Relaxed structures: Ta2AuZn

In Ta2AuZn, every Zn atom was replaced by Al or Ga. Each began in the structure of Ta2AuZn, and the atoms and the lattice relaxed within its symmetry.

Ta2AuZn (Cmm2), relaxed in PBEsol (our DFT code):
{"group": "Cmm2", "cell": {"a": 3.634, "b": 4.268, "c": 8.496}, "sites": [["Au", "2a", 0, 0, 0.4826], ["Ta", "2a", 0, 0, 0.0034], ["Ta", "2b", 0, 0.5, 0.7386], ["Zn", "2b", 0, 0.5, 0.2472]]}

Ta2AuZn (Cmm2), relaxed in optB88-vdW (VASP):
{"group": "Cmm2", "cell": {"a": 3.655, "b": 4.352, "c": 8.623}, "sites": [["Au", "2a", 0, 0, 0.4842], ["Ta", "2a", 0, 0, 0.002], ["Ta", "2b", 0, 0.5, 0.7403], ["Zn", "2b", 0, 0.5, 0.2453]]}

Ta2AuZn (Cmm2), relaxed in rSCAN (GPAW):
{"group": "Cmm2", "cell": {"a": 3.656, "b": 4.313, "c": 8.546}, "sites": [["Au", "2a", 0, 0, 0.4818], ["Ta", "2a", 0, 0, 0.0036], ["Ta", "2b", 0, 0.5, 0.7397], ["Zn", "2b", 0, 0.5, 0.2465]]}

Ta2AuZn (Cmm2), relaxed in TM (VASP):
{"group": "Cmm2", "cell": {"a": 3.657, "b": 4.27, "c": 8.482}, "sites": [["Au", "2a", 0, 0, 0.4811], ["Ta", "2a", 0, 0, 0.0041], ["Ta", "2b", 0, 0.5, 0.7381], ["Zn", "2b", 0, 0.5, 0.2483]]}

Ta2AuAl (Cmm2), relaxed in PBEsol (our DFT code):
{"group": "Cmm2", "cell": {"a": 3.791, "b": 4.224, "c": 8.376}, "sites": [["Al", "2b", 0, 0.5, 0.2499], ["Au", "2a", 0, 0, 0.4799], ["Ta", "2a", 0, 0, 0.0055], ["Ta", "2b", 0, 0.5, 0.7364]]}

Ta2AuAl (Cmm2), relaxed in optB88-vdW (VASP):
{"group": "Cmm2", "cell": {"a": 3.826, "b": 4.278, "c": 8.457}, "sites": [["Al", "2b", 0, 0.5, 0.2487], ["Au", "2a", 0, 0, 0.4793], ["Ta", "2a", 0, 0, 0.0061], ["Ta", "2b", 0, 0.5, 0.7376]]}

Ta2AuAl (Cmm2), relaxed in rSCAN (GPAW):
{"group": "Cmm2", "cell": {"a": 3.878, "b": 4.199, "c": 8.399}, "sites": [["Al", "2b", 0, 0.5, 0.2493], ["Au", "2a", 0, 0, 0.4786], ["Ta", "2a", 0, 0, 0.0072], ["Ta", "2b", 0, 0.5, 0.7366]]}

Ta2AuAl (Cmm2), relaxed in TM (VASP):
{"group": "Cmm2", "cell": {"a": 3.823, "b": 4.21, "c": 8.373}, "sites": [["Al", "2b", 0, 0.5, 0.2499], ["Au", "2a", 0, 0, 0.4791], ["Ta", "2a", 0, 0, 0.0065], ["Ta", "2b", 0, 0.5, 0.7361]]}

Ta2AuGa (Cmm2), unstable to distortion according to a learned potential, relaxed in PBEsol (our DFT code):
{"group": "Cmm2", "cell": {"a": 3.682, "b": 4.309, "c": 8.472}, "sites": [["Au", "2a", 0, 0, 0.485], ["Ga", "2b", 0, 0.5, 0.2446], ["Ta", "2a", 0, 0, 0.0034], ["Ta", "2b", 0, 0.5, 0.7387]]}

Ta2AuGa (Cmm2), unstable to distortion according to a learned potential, relaxed in optB88-vdW (VASP):
{"group": "Cmm2", "cell": {"a": 3.677, "b": 4.405, "c": 8.638}, "sites": [["Au", "2a", 0, 0, 0.4874], ["Ga", "2b", 0, 0.5, 0.2427], ["Ta", "2a", 0, 0, 0.001], ["Ta", "2b", 0, 0.5, 0.7405]]}

Ta2AuGa (Cmm2), unstable to distortion according to a learned potential, relaxed in rSCAN (GPAW):
{"group": "Cmm2", "cell": {"a": 3.749, "b": 4.299, "c": 8.51}, "sites": [["Au", "2a", 0, 0, 0.4844], ["Ga", "2b", 0, 0.5, 0.2439], ["Ta", "2a", 0, 0, 0.0044], ["Ta", "2b", 0, 0.5, 0.7391]]}

Ta2AuGa (Cmm2), unstable to distortion according to a learned potential, relaxed in TM (VASP):
{"group": "Cmm2", "cell": {"a": 3.734, "b": 4.276, "c": 8.445}, "sites": [["Au", "2a", 0, 0, 0.4836], ["Ga", "2b", 0, 0.5, 0.2453], ["Ta", "2a", 0, 0, 0.0049], ["Ta", "2b", 0, 0.5, 0.738]]}

Ta2AuAl (Cmm2), held on the lattice of Ta2AuZn, relaxed in r2SCAN (our DFT code):
{"group": "Cmm2", "cell": {"a": 3.651, "b": 4.3, "c": 8.551}, "sites": [["Al", "2b", 0, 0.5, 0.249], ["Au", "2a", 0, 0, 0.4792], ["Ta", "2a", 0, 0, 0.0046], ["Ta", "2b", 0, 0.5, 0.7389]]}

Ta2AuAl (Cmm2), held on the lattice of Ta2AuZn, relaxed in PBEsol (our DFT code):
{"group": "Cmm2", "cell": {"a": 3.633, "b": 4.268, "c": 8.497}, "sites": [["Al", "2b", 0, 0.5, 0.2489], ["Au", "2a", 0, 0, 0.4802], ["Ta", "2a", 0, 0, 0.0038], ["Ta", "2b", 0, 0.5, 0.7388]]}

Ta2AuAl (Cmm2), held on the lattice of Ta2AuZn, relaxed in optB88-vdW (VASP):
{"group": "Cmm2", "cell": {"a": 3.655, "b": 4.352, "c": 8.623}, "sites": [["Al", "2b", 0, 0.5, 0.2478], ["Au", "2a", 0, 0, 0.48], ["Ta", "2a", 0, 0, 0.0035], ["Ta", "2b", 0, 0.5, 0.7403]]}

Ta2AuAl (Cmm2), held on the lattice of Ta2AuZn, relaxed in rSCAN (GPAW):
{"group": "Cmm2", "cell": {"a": 3.656, "b": 4.313, "c": 8.547}, "sites": [["Al", "2b", 0, 0.5, 0.2482], ["Au", "2a", 0, 0, 0.4793], ["Ta", "2a", 0, 0, 0.0044], ["Ta", "2b", 0, 0.5, 0.7397]]}

Ta2AuAl (Cmm2), held on the lattice of Ta2AuZn, relaxed in TM (VASP):
{"group": "Cmm2", "cell": {"a": 3.657, "b": 4.269, "c": 8.482}, "sites": [["Al", "2b", 0, 0.5, 0.249], ["Au", "2a", 0, 0, 0.4795], ["Ta", "2a", 0, 0, 0.0047], ["Ta", "2b", 0, 0.5, 0.7385]]}
